Computed properties of Mo2TaMn3 (R-3m)

This crystal was derived from Mo2CrMn3 (R-3m) by replacing Cr by Ta.

Method
r2SCAN: meta-GGA DFT (our DFT code), gave the structure
PBEsol: plane-wave DFT (our DFT code), relaxed for itself
PET-OMat-S: machine-learned potential, relaxed for itself

Computing times, on virtual CPUs of a shared AMD EPYC server
Method | k-points | One run
r2SCAN (our DFT code) | 10×10×10 | 2 min on 1 CPU
PBEsol (our DFT code) | 10×10×10 | 67 s on 1 CPU
MS-B86bl (VASP) | 10×10×10 | not given
r2SCAN+rVV10 (our DFT code) | 10×10×10 | 97 s on 2 CPUs
PET-OMat-S | n/a | under 1 s on 1 CPU
PBEsol+DMFT (w2dynamics) | 12×12×12 | not given
One run is the wall time to compute the 6-atom cell from scratch, at fixed geometry with those k-points, plus any analysis of its bands, orbitals and charges, which differs between methods. DMFT's k-points and times are for primitive cells, which can have fewer atoms, and one run covers its bands and all the iterations of its loop.

r2SCAN tends to overstate a metal's moments. The formation energy's elemental references include antiferromagnetic fcc Mn. The density of states is a broadened average over interpolated bands, and can be 20% or more from the value at the Fermi level itself. The spins were started parallel, and another order may lie lower.

Structure
The crystal is trigonal (R-3m). Its primitive cell in extended XYZ format, in Å:
6
Lattice="0 -2.8642 4.0075 2.4805 1.4321 4.0075 -2.4805 1.4321 4.0075" pbc="T T T"
Ta 0 0 0
Mn -1.24 0.716 2.004
Mn 0 -1.432 2.004
Mn 1.24 0.716 2.004
Mo 0 0 4.549
Mo 0 0 7.473

Properties
Property | Method and value
Formation energy (eV/atom) | r2SCAN gives 0.217, PBEsol gives 0.083, PET-OMat-S gives 0.055
Spin moment per atom (μB) | r2SCAN gives 0.99, PBEsol gives 0.28
Volume per atom (Å³) | r2SCAN gives 14.24, PBEsol gives 13.42, PET-OMat-S gives 13.84
Bulk modulus (GPa) | PBEsol gives 256, PET-OMat-S gives 219
Density of states at E_F (states/eV per atom) | r2SCAN gives 0.69, PBEsol gives 1.54
Shear modulus (GPa) | PBEsol gives 83, PET-OMat-S gives 60

It has no band gap in r2SCAN, and the states at the Fermi level are mainly Mn d and Mo d. The hybrid HSE06 in our DFT code has no result, as its electronic state failed the program's own checks. Dynamical mean-field theory (PBEsol+DMFT in w2dynamics; U = 6 eV and J = 0.76 eV on Mn d; U = 3.2 eV and J = 0.53 eV on Mo d) describes the paramagnet at 600 K. Such results depend on U and J. The paramagnet is a metal whose quasiparticles are damped, so its mass enhancement is rough. It has a mass enhancement of 1.8 and unscreened d moments of up to 1.0 μB.

Stability
At 0 K, r2SCAN finds no imaginary vibration at the zone centre. In r2SCAN it is unstable against its elements.